AuAlSSe (P3m1)

The starting structure is that of ZnSe (P6_3mc), with Zn replaced by equal parts of Au and Al and half of the Se replaced by S in one ordered arrangement.

How was it computed?
GPAW relaxed the cell in PBE+D3(BJ), with GPAW's PBE PAW data sets, plane waves to 550 eV, Gaussian smearing of 0.1 eV, D3(BJ) dispersion. A copy was also relaxed with LDA (VASP).

Computing times, on virtual CPUs of a shared server
Method | k-points | One run
PBE+D3(BJ) (GPAW) | 10×10×5 | 56 s on 2 CPUs
LDA (VASP) | 10×10×5 | not given
r2SCAN (GPAW) | 10×10×5 | 2.9 min on 2 CPUs
HSE06 (VASP) | 5×5×3 | not given
One run is the wall time to compute the 4-atom cell from scratch, at fixed geometry with those k-points, plus any analysis of its bands, orbitals and charges, which differs between methods.

A machine-learned potential finds that this structure, once disturbed, distorts and gains at least 85 meV per atom. The formation energy's elemental references include the S8 molecule.

Where are the atoms?
The crystal is trigonal (P3m1). Its primitive cell in fractional coordinates:
a, b, c = 4.045, 4.045, 6.572 Å; α, β, γ = 90°, 90°, 120°
Al 0.3333 0.6667 0.0339
S 0.3333 0.6667 0.3675
Se 0.6667 0.3333 0.8816
Au 0.6667 0.3333 0.4669

Al has 1 S at 2.19 and 3 Se at 2.54 Å; Au has 3 S at 2.43 and 1 Se at 2.73 Å.

What does the calculation predict?
Property | PBE+D3(BJ) | LDA
Formation energy (eV/atom) | −0.370 | −0.421
Volume per atom (Å³) | 23.28 | 22.54

It has no band gap in PBE+D3(BJ).